Relaxed structures: Nb2Mo2Ge3Si5

One point defect at a time was put into Nb2Mo2Ge3Si5: Si vacancy (next to 1 Ge, 3 Mo, 2 Nb and 4 Si); Ge vacancy (site 3 of 3). The perfect cell has 36 atoms. Its lattice was held, and the atoms relaxed.

Nb2Mo2Ge3Si5 (Amm2), relaxed in PBEsol (GPAW):
{"group": "Amm2", "cell": {"a": 9.228, "b": 4.621, "c": 8.131}, "sites": [["Ge", "2a", 0, 0, 0.3328], ["Ge", "2a", 0, 0, 0.6662], ["Ge", "2b", 0.5, 0, 0.6676], ["Mo", "4c", 0.2522, 0, 0.4982], ["Nb", "2a", 0, 0, 0.0002], ["Nb", "2b", 0.5, 0, 0.9999], ["Si", "2b", 0.5, 0, 0.3341], ["Si", "4c", 0.2497, 0, 0.8377], ["Si", "4c", 0.253, 0, 0.1637]]}

A neutral Si vacancy (next to 1 Ge, 3 Mo, 2 Nb and 4 Si) in Nb2Mo2Ge3Si5 (Amm2), 36-atom cell, relaxed in r2SCAN (VASP):
35
Lattice="0 6.9669 -4.0678 0 -6.9669 -4.0678 -9.273 0 0" pbc="T T T"
Nb -4.626 0 -8.131
Nb -0.035 0 -8.122
Si -6.962 0 -6.86
Ge -0.007 -2.34 -6.764
Si -2.321 0 -6.827
Ge -0.007 2.34 -6.764
Ge -4.632 0 -5.455
Si -6.926 -2.32 -5.412
Si -2.348 -2.328 -5.391
Ge -9.269 0 -5.437
Si -6.926 2.32 -5.412
Si -2.348 2.328 -5.391
Mo -6.93 0 -4.17
Mo -2.346 -4.636 -4.053
Nb -4.636 -2.315 -4.07
Nb -0.004 -2.317 -4.07
Nb -4.636 2.315 -4.07
Nb -0.004 2.317 -4.07
Mo -2.346 4.636 -4.053
Mo -6.934 -4.561 -4.001
Mo -2.337 0 -4.043
Mo -6.934 4.561 -4.001
Si -4.64 -4.629 -2.712
Si -6.955 -2.331 -2.748
Si -2.315 -2.312 -2.729
Ge -9.239 0 -2.714
Si -4.62 0 -2.744
Si -6.955 2.331 -2.748
Si -2.315 2.312 -2.729
Si -4.64 4.629 -2.712
Ge -4.713 -2.272 -1.351
Ge -4.713 2.272 -1.351
Ge -9.194 -2.273 -1.338
Si -2.347 0 -1.325
Ge -9.194 2.273 -1.338

A neutral Si vacancy (next to 1 Ge, 3 Mo, 2 Nb and 4 Si) in Nb2Mo2Ge3Si5 (Amm2), 36-atom cell, relaxed in PBEsol (GPAW):
35
Lattice="0 6.9321 -4.0654 0 -6.9321 -4.0654 -9.2281 0 0" pbc="T T T"
Nb -0.025 0 -8.123
Si -6.929 0 -6.863
Ge -0.002 -2.326 -6.763
Si -2.31 0 -6.822
Ge -0.002 2.326 -6.763
Si -6.894 -2.31 -5.41
Si -2.334 -2.314 -5.393
Ge -9.226 0 -5.43
Ge -4.614 0 -5.448
Si -6.894 2.31 -5.41
Si -2.334 2.314 -5.393
Mo -6.9 0 -4.158
Mo -2.331 -4.617 -4.053
Nb -4.611 -2.307 -4.07
Nb -0.004 -2.308 -4.07
Nb -4.611 2.307 -4.07
Nb -0.004 2.308 -4.07
Mo -2.331 4.617 -4.053
Mo -6.902 -4.538 -4.005
Mo -2.325 0 -4.044
Mo -6.902 4.538 -4.005
Si -4.62 -4.608 -2.711
Si -6.921 -2.284 -2.732
Si -2.303 -2.299 -2.726
Ge -9.158 0 -2.703
Si -4.639 0 -2.733
Si -6.921 2.284 -2.732
Si -2.303 2.299 -2.726
Si -4.62 4.608 -2.711
Ge -9.165 -2.272 -1.337
Ge -4.676 -2.27 -1.349
Si -2.335 0 -1.334
Ge -9.165 2.272 -1.337
Ge -4.676 2.27 -1.349
Nb -4.614 0 -0.001

A neutral Ge vacancy (site 3 of 3) in Nb2Mo2Ge3Si5 (Amm2), 36-atom cell, relaxed in r2SCAN (VASP):
{"group": "Amm2", "cell": {"a": 9.273, "b": 13.934, "c": 8.136}, "sites": [["Ge", "2a", 0, 0, 0.3317], ["Ge", "2a", 0, 0, 0.6666], ["Ge", "4d", 0, 0.1663, 0.1659], ["Ge", "4d", 0, 0.1664, 0.8322], ["Ge", "4e", 0.5, 0.1658, 0.1686], ["Mo", "4c", 0.2454, 0, 0.495], ["Mo", "8f", 0.2523, 0.1674, 0.9989], ["Nb", "2a", 0, 0, 0.999], ["Nb", "2b", 0.5, 0, 0.9977], ["Nb", "4d", 0, 0.1675, 0.5002], ["Nb", "4e", 0.5, 0.1657, 0.5014], ["Si", "2b", 0.5, 0, 0.3415], ["Si", "4c", 0.2491, 0, 0.8354], ["Si", "4c", 0.2551, 0, 0.1632], ["Si", "4e", 0.5, 0.1678, 0.8347], ["Si", "8f", 0.2499, 0.1669, 0.3379], ["Si", "8f", 0.2578, 0.1618, 0.6639]]}

A neutral Ge vacancy (site 3 of 3) in Nb2Mo2Ge3Si5 (Amm2), 36-atom cell, relaxed in PBEsol (GPAW):
{"group": "Amm2", "cell": {"a": 9.228, "b": 13.864, "c": 8.131}, "sites": [["Ge", "2a", 0, 0, 0.3321], ["Ge", "2a", 0, 0, 0.6666], ["Ge", "4d", 0, 0.1661, 0.1657], ["Ge", "4d", 0, 0.1662, 0.8323], ["Ge", "4e", 0.5, 0.1662, 0.1687], ["Mo", "4c", 0.2455, 0, 0.4953], ["Mo", "8f", 0.252, 0.1673, 0.9992], ["Nb", "2a", 0, 0, 0.9987], ["Nb", "2b", 0.5, 0, 0.0006], ["Nb", "4d", 0, 0.1675, 0.5001], ["Nb", "4e", 0.5, 0.1658, 0.5015], ["Si", "2b", 0.5, 0, 0.3421], ["Si", "4c", 0.2524, 0, 0.8336], ["Si", "4c", 0.2542, 0, 0.1637], ["Si", "4e", 0.5, 0.1659, 0.834], ["Si", "8f", 0.25, 0.1671, 0.3374], ["Si", "8f", 0.2569, 0.1626, 0.6639]]}
